Relaxed structures: AsS5F

In AsS5F, a fraction x of the S atoms was replaced by Se. Every composition used one cell of 7 atoms with 5 of these sites, and the atoms and the lattice relaxed.

AsS5F (P1), relaxed in BEEF-vdW (VASP) (doubtful: it relaxed to a cell whose proportions differ from the given one's by over 8%):
7
Lattice="4.5278 0.0417 -0.3891 -0.4933 4.636 0.1076 -0.9028 -1.8591 9.0205" pbc="T T T"
As -0.091 4.572 0.11
F 1.659 4.07 0.227
S 3.651 2.715 2.875
S 2.186 1.333 3.418
S 0.75 2.349 4.538
S -0.389 -0.453 7.26
S 2.71 0.837 7.619

AsS5F (P1), relaxed in HSE06+D3(BJ) (our DFT code):
7
Lattice="4.435 -0.0021 -0.2936 -0.5275 4.4437 0.0587 -0.7788 -1.8292 7.9955" pbc="T T T"
As -0.174 4.403 0.124
F 1.515 3.875 0.184
S 3.669 2.576 2.564
S 2.211 1.196 3.021
S 0.802 2.2 4.139
S -0.298 -0.462 6.315
S 2.653 0.712 6.749

AsSe2S3F (P1), relaxed in r2SCAN+D3(BJ) (our DFT code):
7
Lattice="4.6661 0.02 -0.4513 -0.537 4.4093 0.0767 -1.0782 -1.8246 8.4463" pbc="T T T"
F 1.651 3.72 0.116
As -0.012 4.388 0.096
Se 3.667 2.72 2.54
S 2.123 1.256 3.22
S 0.734 2.273 4.34
S -0.454 -0.527 6.644
Se 2.519 0.604 7.03

AsSe2S3F (P1), relaxed in HSE06+D3(BJ) (our DFT code) (doubtful: it relaxed to a cell whose proportions differ from the given one's by over 8%):
7
Lattice="4.6182 0.0299 -0.4194 -0.5224 4.3702 0.0726 -1.0332 -1.8114 8.2563" pbc="T T T"
As 0.498 -0.004 0.036
F 1.633 3.706 0.157
Se 3.655 2.692 2.5
S 2.125 1.223 3.129
S 0.744 2.225 4.261
S -0.396 -0.51 6.481
Se 2.528 0.629 6.872

AsSe3S2F (P1), relaxed in BEEF-vdW (VASP) (doubtful: it relaxed to a cell whose proportions differ from the given one's by over 8%):
7
Lattice="4.8708 0.0572 -0.5355 -0.5274 4.6582 0.1342 -1.1858 -1.849 9.3871" pbc="T T T"
F 1.806 4.02 0.08
As 0.079 4.632 0.097
Se 3.688 2.843 2.818
S 2.181 1.35 3.531
Se 0.695 2.44 4.805
S -0.516 -0.473 7.553
Se 2.712 0.793 7.878

AsSe3S2F (P1), relaxed in r2SCAN+D3(BJ) (our DFT code):
7
Lattice="4.8065 0.0176 -0.4785 -0.5552 4.3464 0.0653 -1.1537 -1.8265 8.4983" pbc="T T T"
As 0.554 -0.017 0.039
F 1.649 3.645 0.09
Se 3.717 2.691 2.495
S 2.209 1.199 3.132
Se 0.731 2.236 4.418
S -0.48 -0.517 6.721
Se 2.573 0.554 7.036

AsSe3S2F (P1), relaxed in HSE06+D3(BJ) (our DFT code):
7
Lattice="4.7581 0.0187 -0.459 -0.5486 4.2775 0.0567 -1.1277 -1.81 8.3134" pbc="T T T"
As 0.528 -0.008 0.054
F 1.623 3.587 0.124
Se 3.695 2.657 2.442
S 2.199 1.162 3.045
Se 0.735 2.179 4.337
S -0.443 -0.514 6.551
Se 2.552 0.539 6.864

AsSe4SF (P1), relaxed in r2SCAN+D3(BJ) (our DFT code):
7
Lattice="4.8318 0.2087 -0.6311 -0.3869 4.2264 0.0575 -1.4675 -1.8845 8.8613" pbc="T T T"
As 0.128 4.206 0.106
F 1.716 3.367 0.214
Se 3.866 2.791 2.353
Se 2.335 1.243 3.319
S 0.785 2.475 4.348
Se -0.787 -0.639 6.876
Se 2.261 0.631 7.308

AsSe4SF (P1), relaxed in HSE06+D3(BJ) (our DFT code):
7
Lattice="4.7815 0.1985 -0.5926 -0.385 4.1329 0.0664 -1.4098 -1.8155 8.6504" pbc="T T T"
As 0.505 0.011 0.061
F 1.701 3.3 0.252
Se 3.842 2.722 2.321
Se 2.322 1.176 3.261
S 0.783 2.394 4.288
Se -0.723 -0.57 6.675
Se 2.269 0.659 7.143

AsSe5F (P1), relaxed in BEEF-vdW (VASP) (doubtful: it relaxed to a cell whose proportions differ from the given one's by over 8%):
7
Lattice="5.0311 0.2012 -0.7154 -0.4308 4.5929 0.0605 -1.5342 -2.0511 9.7984" pbc="T T T"
As 0.111 4.53 0.037
F 1.791 3.798 0.1
Se 3.922 2.906 2.605
Se 2.412 1.341 3.614
Se 0.786 2.673 4.777
Se -0.87 -0.726 7.777
Se 2.434 0.677 8.134

AsSe5F (P1), relaxed in r2SCAN+D3(BJ) (our DFT code):
7
Lattice="4.9598 0.2013 -0.6576 -0.4058 4.1984 0.0499 -1.5375 -1.8931 8.9255" pbc="T T T"
As 0.132 4.165 0.106
F 1.718 3.327 0.164
Se 3.926 2.775 2.309
Se 2.433 1.204 3.279
Se 0.812 2.504 4.429
Se -0.871 -0.657 6.943
Se 2.294 0.58 7.363

AsSe5F (P1), relaxed in HSE06+D3(BJ) (our DFT code):
7
Lattice="4.9048 0.185 -0.6118 -0.4068 4.0888 0.0649 -1.4695 -1.8006 8.6863" pbc="T T T"
As 0.528 0.002 0.07
F 1.699 3.244 0.212
Se 3.901 2.705 2.279
Se 2.42 1.126 3.218
Se 0.807 2.407 4.368
Se -0.795 -0.563 6.713
Se 2.304 0.616 7.177
